Computed properties of NbMnIn (P63/mmc)

This crystal was built from NbMnGa (P63/mmc) by replacing Ga by In.

VASP relaxed the cell in PBEsol, with PBE PAW potentials (Mn_pv, Nb_sv, In_d), a 500 eV cutoff, Gaussian smearing of 0.1 eV. That geometry also served for the hybrid HSE06 (our DFT code).

Computing times, on virtual CPUs of a shared AMD EPYC server
Method | k-points | One run
PBEsol (VASP) | 10×10×7 | not given
rMGGAC (VASP) | 10×10×7 | not given
r2SCAN (our DFT code) | 10×10×7 | 45 s on 1 CPU
HSE06 (our DFT code) | 8×8×6 | 38 s on 8 CPUs
HISS (our DFT code) | 8×8×6 | 42 s on 8 CPUs
PBEsol+DMFT (w2dynamics) | 12×12×10 | not given
One run is the wall time to compute the 6-atom cell from scratch, at fixed geometry with those k-points, plus any analysis of its bands, orbitals and charges, which differs between methods. DMFT's k-points and times are for primitive cells, which can have fewer atoms, and one run covers its bands and all the iterations of its loop.

The formation energy's elemental references include antiferromagnetic fcc Mn. The anisotropy is the energy with the spins across an axis, as a mean over such directions, less that with them along it. Here that axis is the crystal's main axis of symmetry. It is the spin-orbit part alone, with no dipolar or shape energy, for a perfectly ordered crystal at 0 K, from the magnetic force theorem on a finer k-mesh than the one listed (in the first method, 16×16×12). In tests on 17 metals, PBEsol gave the measured sign for 16, but came within a factor of two for only 10. HSE06 tends to make a metal's bands too wide and its moments too large, so a GGA is often nearer to measurement. Bulk NbMnIn was computed with parallel spins. At its relaxed geometry under PBEsol, the lower of two antiparallel starts ends about 150 meV per magnetic atom higher, and no other order was tried. The k-mesh alone can make changes of about 3% in the density of states, so its trend here is hardly resolved.

Hexagonal, P63/mmc (No. 194), with a = 4.585 Å, c = 5.470 Å
Mn 2c (1/3, 2/3, 1/4)
In 2d (2/3, 1/3, 1/4)
Nb 2a (0, 0, 0)

Method | Formation energy (eV/atom) | Spin moment per atom (μB) | Volume per atom (Å³) | Magnetocrystalline anisotropy (positive for an easy axis), in meV/atom
PBEsol | 0.083 | 0.78 | 16.60 | −0.095
HSE06 | n/a | 0.87 | n/a | n/a

It has no band gap in PBEsol, and the states at the Fermi level are mainly Mn d and Nb d. It has none in HSE06 or HISS either. r2SCAN in our DFT code disagrees on the magnetocrystalline anisotropy (positive for an easy axis), giving −0.220 meV/atom. Dynamical mean-field theory (PBEsol+DMFT in w2dynamics; U = 6 eV and J = 0.76 eV on Mn d; U = 3 eV and J = 0.48 eV on Nb d) describes the paramagnet at 600 K. Such results depend on U and J. The paramagnet is a bad metal, in which d electrons of Mn scatter too strongly to form quasiparticles, so it has no mass enhancement. It has unscreened d moments of up to 2.6 μB.

At 0 K, PBEsol finds a vibration that is very soft or unstable, though LDA in our DFT code finds no imaginary vibration at the zone centre. In PBEsol it is unstable against its elements.